Relaxed structures: Sn3Ge3Si4

One point defect at a time was put into Sn3Ge3Si4: Ge vacancy (next to 1 Ge and 3 Si); Ge vacancy (next to 1 Ge, 1 Si and 2 Sn); Ge interstitial. The perfect cell has 30 atoms. Its lattice was held, and the atoms relaxed.

Sn3Ge3Si4 (Cm), relaxed in r2SCAN:
{"group": "Cm", "cell": {"a": 13.693, "b": 4.126, "c": 10.108, "beta": 119.22}, "sites": [["Ge", "2a", 0.0892, 0.5, 0.8832], ["Ge", "2a", 0.1073, 0.5, 0.6533], ["Ge", "2a", 0.3069, 0.5, 0.7179], ["Si", "2a", 0.3011, 0.5, 0.4761], ["Si", "2a", 0.4023, 0, 0.8524], ["Si", "2a", 0.408, 0, 0.0904], ["Si", "2a", 0.4872, 0.5, 0.2277], ["Sn", "2a", 0.1991, 0, 0.3164], ["Sn", "2a", 0.203, 0, 0.0413], ["Sn", "2a", 0.4959, 0.5, 0.4914]]}

Sn3Ge3Si4 (Cm), relaxed in PBEsol:
{"group": "Cm", "cell": {"a": 13.658, "b": 4.116, "c": 10.081, "beta": 119.21}, "sites": [["Ge", "2a", 0.0891, 0.5, 0.8831], ["Ge", "2a", 0.1073, 0.5, 0.6528], ["Ge", "2a", 0.3072, 0.5, 0.7188], ["Si", "2a", 0.3012, 0.5, 0.4765], ["Si", "2a", 0.4023, 0, 0.8525], ["Si", "2a", 0.4082, 0, 0.0906], ["Si", "2a", 0.4869, 0.5, 0.227], ["Sn", "2a", 0.199, 0, 0.3166], ["Sn", "2a", 0.2033, 0, 0.0417], ["Sn", "2a", 0.4955, 0.5, 0.4904]]}

A neutral Ge vacancy (next to 1 Ge, 1 Si and 2 Sn) in Sn3Ge3Si4 (Cm), 30-atom cell, relaxed in r2SCAN:
29
Lattice="6.8464 -6.1885 0.0173 6.8464 6.1885 0.0173 -4.957 0 8.8093" pbc="T T T"
Ge 5.017 -4.03 1.031
Ge 5.017 4.03 1.031
Si 7.427 -4.12 1.312
Si 7.374 0 1.272
Si 7.427 4.12 1.312
Ge 8.058 -2.051 2.502
Ge 1.225 0 2.478
Ge 8.058 2.051 2.502
Ge 3.726 0 2.592
Ge 3.658 -4.127 3.066
Ge 3.658 4.127 3.066
Sn 4.346 -1.956 4.394
Sn 4.346 1.956 4.394
Sn -2.418 0 4.504
Si 6.939 -2.089 4.655
Si 0.198 0 4.663
Si 6.939 2.089 4.655
Sn 7.572 0 6.019
Sn 0.7 -2.053 6.15
Sn 0.7 2.053 6.15
Si 3.235 -2.06 6.806
Si -3.658 0 6.813
Si 3.235 2.06 6.806
Si 3.645 -4.152 8.046
Si 3.599 0 8.034
Si 3.645 4.152 8.046
Sn 6.172 0 8.454
Sn -0.631 -1.654 8.716
Sn -0.631 1.654 8.716

A neutral Ge vacancy (next to 1 Ge, 1 Si and 2 Sn) in Sn3Ge3Si4 (Cm), 30-atom cell, relaxed in PBEsol:
29
Lattice="6.8288 -6.174 0.0182 6.8288 6.174 0.0182 -4.943 0 8.7854" pbc="T T T"
Ge 5.006 -4.028 1.023
Ge 5.006 4.028 1.023
Si 7.416 -4.113 1.308
Si 7.232 0 1.265
Si 7.416 4.113 1.308
Ge 8.02 -2.033 2.483
Ge 1.263 0 2.46
Ge 3.785 0 2.517
Ge 8.02 2.033 2.483
Ge 3.637 -4.121 3.055
Ge 3.637 4.121 3.055
Sn 4.327 -1.939 4.383
Sn 4.327 1.939 4.383
Sn -2.393 0 4.501
Si 6.917 -2.093 4.642
Si 0.225 0 4.647
Si 6.917 2.093 4.642
Sn 7.554 0 6
Sn 0.697 -2.05 6.149
Sn 0.697 2.05 6.149
Si 3.232 -2.051 6.798
Si -3.638 0 6.805
Si 3.232 2.051 6.798
Si 3.654 -4.137 8.026
Si 3.559 0 8.038
Si 3.654 4.137 8.026
Sn 6.139 0 8.427
Sn -0.61 -1.634 8.723
Sn -0.61 1.634 8.723

A neutral Ge interstitial in Sn3Ge3Si4 (Cm), 30-atom cell, relaxed in r2SCAN:
31
Lattice="6.8464 -6.1885 0.0173 6.8464 6.1885 0.0173 -4.957 0 8.8093" pbc="T T T"
Ge 5.072 4.126 0.945
Ge 5.041 -3.952 1.184
Ge 5.041 -0.174 1.184
Si 7.425 -4.155 1.298
Si 7.425 0.029 1.298
Si 7.456 4.126 1.292
Ge 8.091 -2.063 2.37
Ge 1.189 -0.013 2.487
Ge 8.035 2.076 2.504
Ge 3.628 4.126 2.962
Ge 3.575 -4.135 3.123
Ge 3.575 0.009 3.123
Sn 4.367 -2.063 4.468
Si 6.983 -2.063 4.49
Sn 4.355 2.11 4.474
Sn 4.355 6.142 4.474
Si 0.09 -0.091 4.62
Si 6.936 2.154 4.637
Sn 0.708 2.024 5.95
Sn 7.554 0.039 5.967
Sn 0.935 -2.063 6.081
Si -3.715 -0.043 6.763
Si 3.132 2.105 6.78
Si 3.536 -2.063 6.917
Ge 6.293 -2.063 7.309
Si 3.533 -4.226 8.023
Si 3.533 0.101 8.023
Si 3.544 4.126 7.997
Sn -0.72 -2.063 8.369
Sn 6.068 0.317 8.549
Sn -0.778 1.746 8.531

A neutral Ge interstitial in Sn3Ge3Si4 (Cm), 30-atom cell, relaxed in PBEsol:
31
Lattice="6.8288 -6.174 0.0182 6.8288 6.174 0.0182 -4.943 0 8.7854" pbc="T T T"
Ge 5.04 4.116 0.925
Ge 5.051 -3.907 1.202
Ge 5.051 -0.209 1.202
Si 7.431 -4.142 1.293
Si 7.431 0.026 1.293
Si 7.423 4.116 1.285
Ge 8.08 -2.058 2.367
Ge 1.185 -0.015 2.463
Ge 8.013 2.073 2.481
Ge 3.628 4.116 2.958
Ge 3.562 -4.134 3.121
Ge 3.562 0.018 3.121
Sn 4.351 -2.058 4.464
Si 6.973 -2.058 4.499
Sn 4.346 2.11 4.475
Sn 4.346 6.122 4.475
Si 0.092 -0.082 4.596
Si 6.921 2.14 4.615
Sn 0.717 2.011 5.948
Sn 7.546 0.047 5.966
Sn 0.91 -2.058 6.052
Si -3.69 -0.041 6.759
Si 3.139 2.099 6.777
Si 3.456 -2.058 6.896
Ge 6.141 -2.058 7.226
Si 3.55 -4.207 7.995
Si 3.55 0.091 7.995
Si 3.526 4.116 7.977
Sn -0.732 -2.058 8.334
Sn 6.093 0.325 8.542
Sn -0.736 1.733 8.523
